Relaxed structures: InPS4

In InPS4, one P atom in 8 was replaced by Si or Ge. All runs used one cell of 48 atoms, in which the atoms and the lattice relaxed.

InPS4 (I-4), relaxed in LDA:
{"group": "I-4", "cell": {"a": 5.515, "c": 8.911}, "sites": [["In", "2a", 0, 0, 0], ["P", "2d", 0, 0.5, 0.75], ["S", "8g", 0.1909, 0.7496, 0.6285]]}

Si substituting for P in InPS4 (I-4), 1 in 8, relaxed in LDA:
{"group": "I-4", "cell": {"a": 10.97, "c": 17.992}, "sites": [["In", "8g", 0.0004, 0.2503, 0.3753], ["In", "8g", 0.0042, 0.7498, 0.8734], ["P", "2c", 0, 0.5, 0.25], ["P", "4e", 0, 0, 0.2504], ["P", "8g", 0.2479, 0.251, 0.9986], ["S", "8g", 0.095, 0.8744, 0.6888], ["S", "8g", 0.0952, 0.8754, 0.1893], ["S", "8g", 0.096, 0.3747, 0.1896], ["S", "8g", 0.0992, 0.3695, 0.6884], ["S", "8g", 0.1229, 0.1551, 0.059], ["S", "8g", 0.1247, 0.6519, 0.5623], ["S", "8g", 0.1248, 0.6559, 0.0611], ["S", "8g", 0.1261, 0.1514, 0.5574], ["Si", "2d", 0, 0.5, 0.75]]}
